Relaxed structures: GaBAs2

Biaxial strain was applied to GaBAs2 in the (0001) plane. Positive strain is tensile. Indices refer to the conventional cell of the ordered crystal (R3m). On the cubic axes of the simpler crystal in which B and Ga aren't told apart, (0001) is of the type {111}. The atoms and the rest of the lattice relaxed, so that the only stress is the imposed one.

GaBAs2 (R3m), -1.5% biaxial strain in the (0001) plane, relaxed in PBEsol (GPAW):
{"group": "R3m", "cell": {"a": 3.635, "c": 18.585}, "sites": [["As", "3a", 0, 0, 0.1338], ["As", "3a", 0, 0, 0.6126], ["B", "3a", 0, 0, 0.5015], ["Ga", "3a", 0, 0, 0.0021]]}

GaBAs2 (R3m), +1.5% biaxial strain in the (0001) plane, relaxed in PBEsol (GPAW):
{"group": "R3m", "cell": {"a": 3.746, "c": 18.369}, "sites": [["As", "3a", 0, 0, 0.1339], ["As", "3a", 0, 0, 0.614], ["B", "3a", 0, 0, 0.5016], ["Ga", "3a", 0, 0, 0.0005]]}

GaBAs2 (R3m), +3% biaxial strain in the (0001) plane, relaxed in PBEsol (GPAW):
{"group": "R3m", "cell": {"a": 3.801, "c": 18.266}, "sites": [["As", "3a", 0, 0, 0.134], ["As", "3a", 0, 0, 0.6146], ["B", "3a", 0, 0, 0.5016], ["Ga", "3a", 0, 0, 0.9997]]}

GaBAs2 (R3m), +3% biaxial strain in the (0001) plane, other dimensions held, relaxed in PBEsol (GPAW):
{"group": "R3m", "cell": {"a": 3.801, "c": 18.475}, "sites": [["As", "3a", 0, 0, 0.1339], ["As", "3a", 0, 0, 0.6143], ["B", "3a", 0, 0, 0.5019], ["Ga", "3a", 0, 0, 0.9999]]}
